Relaxed structures: GeSiC2

In GeSiC2, every Ge atom was replaced by Ti, Sn, Ta or Pb. Each began in the structure of GeSiC2, and the atoms and the lattice relaxed within its symmetry.

GeSiC2 (Pmm2), unstable to distortion according to a learned potential, relaxed in PBEsol (VASP):
{"group": "Pmm2", "cell": {"a": 2.558, "b": 3.437, "c": 5.264}, "sites": [["C", "1b", 0, 0.5, 0.7115], ["C", "1d", 0.5, 0.5, 0.5559], ["Ge", "1c", 0.5, 0, 0.334], ["Si", "1a", 0, 0, 0.8986]]}

SnSiC2 (Pmm2), unstable to distortion according to a learned potential, relaxed in PBEsol (VASP):
{"group": "Pmm2", "cell": {"a": 2.61, "b": 3.079, "c": 7.333}, "sites": [["C", "1b", 0, 0.5, 0.6916], ["C", "1d", 0.5, 0.5, 0.5921], ["Si", "1a", 0, 0, 0.8674], ["Sn", "1c", 0.5, 0, 0.3489]]}

PbSiC2 (Pmm2), unstable to distortion according to a learned potential, relaxed in PBEsol (VASP):
{"group": "Pmm2", "cell": {"a": 2.672, "b": 3.117, "c": 7.304}, "sites": [["C", "1b", 0, 0.5, 0.6963], ["C", "1d", 0.5, 0.5, 0.6033], ["Pb", "1c", 0.5, 0, 0.3276], ["Si", "1a", 0, 0, 0.8728]]}

PbSiC2 (Pmm2), held on the lattice of GeSiC2, relaxed in PBEsol (VASP):
{"group": "Pmm2", "cell": {"a": 2.557, "b": 3.436, "c": 5.267}, "sites": [["C", "1b", 0, 0.5, 0.7292], ["C", "1d", 0.5, 0.5, 0.5847], ["Pb", "1c", 0.5, 0, 0.3125], ["Si", "1a", 0, 0, 0.8736]]}
